Relaxed structures: SiGe

In strained SiGe, one Si atom in 16 was replaced by Al or Co. All runs used one cell of 32 atoms, in which the atoms and the lattice normal to the strained plane relaxed.

SiGe (Pmma), under -1.2% of biaxial strain in the (100) plane ({110} on the underlying cubic axes), relaxed in PBEsol (GPAW):
{"group": "Pmma", "cell": {"a": 3.95, "b": 3.888, "c": 5.485}, "sites": [["Ge", "2f", 0.25, 0.5, 0.1296], ["Si", "2e", 0.25, 0, 0.3818]]}

Al substituting for Si in SiGe (Pmma), under -1.2% of biaxial strain in the (100) plane ({110} on the underlying cubic axes), 1 in 16, relaxed in PBEsol (GPAW):
{"group": "Fmm2", "cell": {"a": 15.551, "b": 15.886, "c": 10.97}, "sites": [["Al", "4a", 0, 0, 0.994], ["Ge", "8d", 0.1239, 0, 0.6243], ["Ge", "8d", 0.1265, 0, 0.1245], ["Ge", "16e", 0.125, 0.1262, 0.7514], ["Ge", "16e", 0.1253, 0.2493, 0.1222], ["Ge", "16e", 0.126, 0.1246, 0.2525], ["Si", "4a", 0, 0, 0.4963], ["Si", "8b", 0.25, 0.25, 0.496], ["Si", "8c", 0, 0.1236, 0.3781], ["Si", "8c", 0, 0.1295, 0.8767], ["Si", "8c", 0, 0.2479, 0.4954], ["Si", "8d", 0.2491, 0, 0.4984], ["Si", "16e", 0.2495, 0.125, 0.8796]]}

Co substituting for Si in SiGe (Pmma), under -1.2% of biaxial strain in the (100) plane ({110} on the underlying cubic axes), 1 in 16, spin-polarized, relaxed in PBEsol (GPAW):
{"group": "Fmm2", "cell": {"a": 15.551, "b": 15.795, "c": 10.97}, "sites": [["Co", "4a", 0, 0, 0.9814], ["Ge", "8d", 0.1141, 0, 0.1095], ["Ge", "8d", 0.1255, 0, 0.6261], ["Ge", "16e", 0.1235, 0.1245, 0.7574], ["Ge", "16e", 0.1237, 0.123, 0.2486], ["Ge", "16e", 0.1246, 0.2494, 0.6239], ["Si", "4a", 0, 0, 0.498], ["Si", "8b", 0.25, 0.25, 0.4967], ["Si", "8c", 0, 0.1229, 0.3771], ["Si", "8c", 0, 0.1255, 0.891], ["Si", "8c", 0, 0.246, 0.4976], ["Si", "8d", 0.2488, 0, 0.9971], ["Si", "16e", 0.2489, 0.1243, 0.3778]]}
